CdGe3Cu2O6 (P4mm)

CdGe3Cu2O6 was derived from CdSn3Zn2O6 (P4mm; itself made from SnO by substitution) by replacing Zn by Cu, then replacing Sn by Ge.

Method
VASP relaxed the cell in rev-vdW-DF2, with PBE PAW potentials (O, Cu, Ge_d, Cd), a 520 eV cutoff, Gaussian smearing of 0.1 eV.

Computing times, on virtual CPUs of a shared server
Method | k-points | One run
rev-vdW-DF2 (VASP) | 8×8×3 | 2.2 min on 6 CPUs
r2SCAN (VASP) | 8×8×3 | 5.1 min on 6 CPUs
One run is the wall time to compute the 12-atom cell from scratch, at fixed geometry with those k-points, plus any analysis of its bands, orbitals and charges, which differs between methods.

A machine-learned potential finds that this structure, once disturbed, distorts and gains at least 123 meV per atom. The density of states is a broadened average over interpolated bands, and can be 20% or more from the value at the Fermi level itself.

Structure
The crystal is tetragonal (P4mm). Its primitive cell in JSON:
{"lattice_angstrom": [[-3.7913, 0.0, 0.0], [0.0, -3.7913, 0.0], [0.0, 0.0, 11.4195]], "species": ["O", "O", "O", "O", "O", "O", "Cu", "Cu", "Cd", "Ge", "Ge", "Ge"], "fractional": [[0.5, 0.0, 0.0392], [0.0, 0.5, 0.0392], [0.5, 0.0, 0.335], [0.0, 0.5, 0.335], [0.5, 0.0, 0.663], [0.0, 0.5, 0.663], [0.0, 0.0, 0.0693], [0.0, 0.0, 0.3626], [0.5, 0.5, 0.2318], [0.5, 0.5, 0.5717], [0.0, 0.0, 0.7444], [0.5, 0.5, 0.9458]]}

Properties
Method | Formation energy (eV/atom) | Volume per atom (Å³) | Density of states within 0.4 eV of E_F (states/eV per atom)
rev-vdW-DF2 | −0.889 | 13.68 | 0.22

It has no band gap in rev-vdW-DF2, and the states at the Fermi level are mainly Cu d and O p.